Orthorhombic ScCu2Si from first principles

The starting structure is a calculated one from the Alexandria database (agm002188231).

How was it computed?
The geometry is from r2SCAN (our DFT code, 500 eV cutoff) under symmetry constraints. Single-point runs followed with the hybrid HSE06 (our DFT code). Values from PBEsol (our DFT code) and the machine-learned potential PET-MAD-S 1.6 follow a separate relaxation.

Computing times, on virtual CPUs of a shared Intel Xeon server
Method | k-points | One run
r2SCAN (our DFT code) | 10×10×6 | 2.5 min on 2 CPUs
r2SCAN (VASP) | 10×10×6 | not given
PBEsol (our DFT code) | 10×10×6 | 2.4 min on 1 CPU
r2SCAN+D3(BJ)-ATM (our DFT code) | 10×10×6 | 3 min on 1 CPU
HSE06 (our DFT code) | 10×10×6 | 3.7 min on 12 CPUs
HISS (our DFT code) | 10×10×6 | 2.8 min on 12 CPUs
PET-MAD-S 1.6 | n/a | under 1 s on 1 CPU
One run is the wall time to compute the 8-atom cell from scratch, at fixed geometry with those k-points, plus any analysis of its bands, orbitals and charges, which differs between methods.

HSE06 tends to make a metal's bands too wide and its moments too large, so a GGA is often nearer to measurement. The density of states is a broadened average over interpolated bands, and can be 20% or more from the value at the Fermi level itself.

What does the calculation predict?
Property | r2SCAN | HSE06 | PBEsol | PET-MAD-S 1.6
Formation energy (eV/atom) | −0.479 | n/a | −0.500 | −0.501
Volume per atom (Å³) | 14.49 | n/a | 14.22 | 14.45
Bulk modulus (GPa) | n/a | n/a | 131 | 124
Density of states at E_F (states/eV per atom) | 0.38 | 0.29 | 0.42 | n/a
Shear modulus (GPa) | n/a | n/a | 64 | 65
Debye temperature from elasticity (K) | n/a | n/a | 453 | 458
Highest phonon at Γ (cm⁻¹) | n/a | n/a | 371 | 370

It has no band gap in r2SCAN. It has none in HSE06 or HISS either.

What is known of its stability?
At 0 K, PBEsol finds no imaginary vibration at the zone centre.

Where are the atoms?
data_ScCu2Si
_symmetry_space_group_name_H-M 'Cmcm'
_symmetry_Int_Tables_number 63
_cell_length_a 3.845
_cell_length_b 9.475
_cell_length_c 6.362
_cell_angle_alpha 90
_cell_angle_beta 90
_cell_angle_gamma 90
loop_
_atom_site_label
_atom_site_fract_x
_atom_site_fract_y
_atom_site_fract_z
Si1 0 0.2136 0.25
Sc1 0 0.0736 0.75
Cu1 0 0.6335 0.0552